Tetragonal La3Te2N from first principles

This crystal was built from LaTe (Fm-3m) by replacing 33.3% of the Te by S in an ordered pattern, then replacing S by N.

Method
The geometry is from r2SCAN (500 eV cutoff) under symmetry constraints. Values from the machine-learned potential MACE-MPA-0 follow a separate relaxation.

Computing times, on virtual CPUs of a shared Intel Xeon (Granite Rapids) server
Method | k-points | One run
r2SCAN | 6×6×6 | 94 s on 1 CPU
r2SCAN+D4 | 6×6×6 | 42 s on 1 CPU
MACE-MPA-0 | n/a | under 1 s on 1 CPU
One run is the wall time to compute the 6-atom cell from scratch, at fixed geometry with those k-points, plus any analysis of its bands, orbitals and charges, which differs between methods.

A machine-learned potential finds that this structure, once disturbed, distorts and gains at least 80 meV per atom. The density of states is a broadened average over interpolated bands, and can be 20% or more from the value at the Fermi level itself.

Structure
data_La3Te2N
_symmetry_space_group_name_H-M 'I4/mmm'
_symmetry_Int_Tables_number 139
_cell_length_a 4.384
_cell_length_b 4.384
_cell_length_c 18.419
_cell_angle_alpha 90
_cell_angle_beta 90
_cell_angle_gamma 90
loop_
_atom_site_label
_atom_site_fract_x
_atom_site_fract_y
_atom_site_fract_z
N1 0 0 0.5
Te1 0 0 0.1738
La1 0 0 0.3713
La2 0 0 0

Properties
Formation energy (eV/atom): r2SCAN gives −1.562, MACE-MPA-0 gives −1.390
Volume per atom (Å³): r2SCAN gives 29.49, MACE-MPA-0 gives 29.67
Bulk modulus (GPa): r2SCAN gives 51, MACE-MPA-0 gives 34
Density of states at E_F (states/eV per atom): r2SCAN gives 0.50
Shear modulus (GPa): r2SCAN gives 30, MACE-MPA-0 gives 25
Highest phonon at Γ (cm⁻¹): r2SCAN gives 345, MACE-MPA-0 gives 374

It has no band gap in r2SCAN, and the states at the Fermi level are mainly La d. With 8×8×8 k-points in place of 6×6×6, r2SCAN gives a density of states at E_F of 0.55 states/eV per atom.

Stability
At 0 K, r2SCAN finds it unstable, with imaginary vibration at the zone centre (down to 59i cm⁻¹).